Crystal record: La2Hg (P63/mmc)

La2Hg was modelled from La2In (P63/mmc) by replacing In by Hg.

How was it computed?
VASP relaxed the cell in r2SCAN, with PBE PAW potentials (La, Hg), a 450 eV cutoff, Gaussian smearing of 0.1 eV. A copy was also relaxed with PBEsol (VASP) and the machine-learned potential PET-OMAD-S.

Computing times, on virtual CPUs of a shared server
Method | k-points | One run
r2SCAN (VASP) | 7×7×5 | 2.8 min on 2 CPUs
PBEsol (VASP) | 7×7×5 | 2.1 min on 1 CPU
LAK (VASP) | 7×7×5 | 7.6 min on 1 CPU
PET-OMAD-S | n/a | under 1 s on 1 CPU
One run is the wall time to compute the 6-atom cell from scratch, at fixed geometry with those k-points, plus any analysis of its bands, orbitals and charges, which differs between methods.

A machine-learned potential finds that this structure, once disturbed, distorts and gains at least 85 meV per atom. The density of states is a broadened average over interpolated bands, and can be 20% or more from the value at the Fermi level itself.

What does the calculation predict?
Property | Method and value
Formation energy (eV/atom) | r2SCAN gives −0.384, PBEsol gives −0.348, PET-OMAD-S gives −0.476
Volume per atom (Å³) | r2SCAN gives 31.56, PBEsol gives 29.78, PET-OMAD-S gives 29.78
Bulk modulus (GPa) | PET-OMAD-S gives 45
Density of states at E_F (states/eV per atom) | r2SCAN gives 1.19, PBEsol gives 1.36

It has no band gap in r2SCAN, and the states at the Fermi level are mainly La d. r2SCAN in the program GPAW has no result, as it didn't converge within the allowed steps. LDA in the program GPAW has no result, as it didn't converge within the allowed steps.

What is known of its stability?
At 0 K, PET-OMAD-S finds it unstable, with imaginary vibration at the zone centre (down to 33i cm⁻¹).

Where are the atoms?
Hexagonal, P63/mmc (No. 194), with a = 5.459 Å, c = 7.336 Å
Hg 2c (1/3, 2/3, 1/4)
La 2a (0, 0, 0), 2d (2/3, 1/3, 1/4)